Crystal record: CdHg3S2TeSe (Imm2)

This crystal was derived from CdHg3S2Te2 (Amm2; itself made from HgTe by substitution) by replacing 50% of the Te by Se in an ordered pattern, then rearranging the Se and Te atoms into a pattern of space group Imm2.

r2SCAN: meta-GGA DFT (VASP), gave the structure
HSE06: hybrid DFT (VASP), at the r2SCAN geometry
PBEsol: plane-wave DFT (VASP), relaxed for itself

Computing times, on virtual CPUs of a shared AMD EPYC server
Method | k-points | One run
r2SCAN (VASP) | 4×4×4 | not given
r2SCAN (GPAW) | 4×4×4 | 30 min on 8 CPUs
PBEsol (VASP) | 4×4×4 | not given
HSE06 (VASP) | 2×2×2 | not given
sX-LDA (VASP) | 2×2×2 | not given
One run is the wall time to compute the 16-atom cell from scratch, at fixed geometry with those k-points, plus any analysis of its bands, orbitals and charges, which differs between methods.

Spin-orbit coupling is left out of the properties listed below, though the crystal holds Hg and Te. The formation energy's elemental references include the S8 molecule.

The crystal is orthorhombic (Imm2). Its primitive cell in extended XYZ format, in Å:
16
Lattice="0 -8.6917 0 4.3568 -4.3459 6.1484 -4.3568 -4.3459 6.1484" pbc="T T T"
S -0.001 -10.873 4.621
S 0.001 -15.219 10.77
S -0.001 -6.51 4.621
S 0.001 -10.856 10.77
Cd -4.255 -4.346 6.016
Cd -0.102 -4.346 6.016
Se 2.178 -8.692 7.707
Se -2.178 -13.038 7.684
Te -2.178 -8.692 7.67
Te 2.178 -13.038 7.641
Hg 0.085 -8.692 6.039
Hg 4.272 -8.692 6.039
Hg 2.178 -6.567 3.199
Hg -2.178 -6.495 3.192
Hg 2.178 -10.816 3.199
Hg -2.178 -10.889 3.192

Band gap (eV): r2SCAN gives 0.00, HSE06 gives 0.31, PBEsol gives 0.00
Formation energy (eV/atom): r2SCAN gives −0.311, PBEsol gives −0.242
Volume per atom (Å³): r2SCAN gives 29.10, PBEsol gives 28.37

It has no band gap in r2SCAN. In GPAW, r2SCAN gives a formation energy of −0.353 eV/atom.

At 0 K, the machine-learned potential PET-OMAD-S finds no imaginary vibration at the zone centre.